Relaxed structures: NaMnAs

One point defect at a time was put into NaMnAs: Na vacancy; As vacancy; Na-on-As antisite. The perfect cell has 24 atoms. Its lattice was held, and the atoms relaxed.

A neutral Na vacancy in NaMnAs (P4/nmm), 24-atom cell, spin-polarized, relaxed in PBEsol (GPAW):
{"group": "I4mm", "cell": {"a": 8.046, "c": 14.068}, "sites": [["As", "2a", 0, 0, 0.0981], ["As", "2a", 0, 0, 0.6036], ["As", "4b", 0, 0.5, 0.1027], ["As", "8c", 0.2488, 0.2488, 0.397], ["Mn", "8d", 0, 0.2489, 0.4996], ["Mn", "8d", 0, 0.2509, 0.9985], ["Na", "2a", 0, 0, 0.822], ["Na", "4b", 0, 0.5, 0.3225], ["Na", "8c", 0.2415, 0.2415, 0.1806]]}

A neutral As vacancy in NaMnAs (P4/nmm), 24-atom cell, spin-polarized, relaxed in PBEsol (GPAW):
23
Lattice="0 5.6894 5.6894 0 5.6894 -5.6894 -7.0339 0 5.6894" pbc="T T T"
Mn -0.054 5.597 -2.937
Na -2.48 4.267 -1.417
As -1.421 7.112 -1.422
Mn -0.054 8.627 0.093
Mn -0.052 11.289 0.09
Na -2.48 1.428 1.422
Na -4.529 4.267 1.422
As -1.446 4.267 1.422
As -5.57 7.117 1.422
Na -2.48 7.106 1.423
Mn -0.052 8.624 2.755
Na -4.56 1.422 4.267
As -5.57 4.267 4.273
Na -2.48 4.267 4.261
Na -4.561 7.112 4.267
As -1.424 7.112 4.267
As -5.57 9.957 4.262
Mn -7.014 2.853 5.697
Mn -7.014 5.68 5.698
Na -4.551 4.267 7.112
As -5.57 7.106 7.112
Mn -7.014 2.854 8.525
Mn -7.014 5.681 8.526

A neutral Na-on-As antisite in NaMnAs (P4/nmm), 24-atom cell, spin-polarized, relaxed in PBEsol (GPAW):
{"group": "I4mm", "cell": {"a": 8.046, "c": 14.068}, "sites": [["As", "2a", 0, 0, 0.5955], ["As", "4b", 0, 0.5, 0.0995], ["As", "8c", 0.2491, 0.2491, 0.3925], ["Mn", "8d", 0, 0.2393, 0.9977], ["Mn", "8d", 0, 0.2539, 0.4958], ["Na", "2a", 0, 0, 0.1518], ["Na", "2a", 0, 0, 0.3457], ["Na", "2a", 0, 0, 0.8231], ["Na", "4b", 0, 0.5, 0.3197], ["Na", "8c", 0.2343, 0.2343, 0.6753]]}
